Relaxed structures: La3TiAl2O9

In La3TiAl2O9, every La atom was replaced by Sc or Bi. Each began in the structure of La3TiAl2O9, and the atoms and the lattice relaxed within its symmetry.

La3TiAl2O9 (P4/mmm), spin-polarized, relaxed in vdW-DF-C09 (SIESTA):
{"group": "P4/mmm", "cell": {"a": 3.836, "c": 11.519}, "sites": [["Al", "2g", 0, 0, 0.1625], ["La", "1c", 0.5, 0.5, 0], ["La", "2h", 0.5, 0.5, 0.3273], ["O", "1a", 0, 0, 0], ["O", "2e", 0, 0.5, 0.5], ["O", "2g", 0, 0, 0.3256], ["O", "4i", 0, 0.5, 0.1636], ["Ti", "1b", 0, 0, 0.5]]}

Sc3TiAl2O9 (P4/mmm), unstable to distortion according to a learned potential, relaxed in vdW-DF-C09 (SIESTA):
{"group": "P4/mmm", "cell": {"a": 3.695, "c": 11.134}, "sites": [["Al", "2g", 0, 0, 0.1623], ["O", "1a", 0, 0, 0], ["O", "2e", 0, 0.5, 0.5], ["O", "2g", 0, 0, 0.3266], ["O", "4i", 0, 0.5, 0.1682], ["Sc", "1c", 0.5, 0.5, 0], ["Sc", "2h", 0.5, 0.5, 0.3031], ["Ti", "1b", 0, 0, 0.5]]}

Bi3TiAl2O9 (P4/mmm), unstable to distortion according to a learned potential, relaxed in vdW-DF-C09 (SIESTA):
{"group": "P4/mmm", "cell": {"a": 3.841, "c": 11.512}, "sites": [["Al", "2g", 0, 0, 0.1632], ["Bi", "1c", 0.5, 0.5, 0], ["Bi", "2h", 0.5, 0.5, 0.3191], ["O", "1a", 0, 0, 0], ["O", "2e", 0, 0.5, 0.5], ["O", "2g", 0, 0, 0.3291], ["O", "4i", 0, 0.5, 0.1684], ["Ti", "1b", 0, 0, 0.5]]}
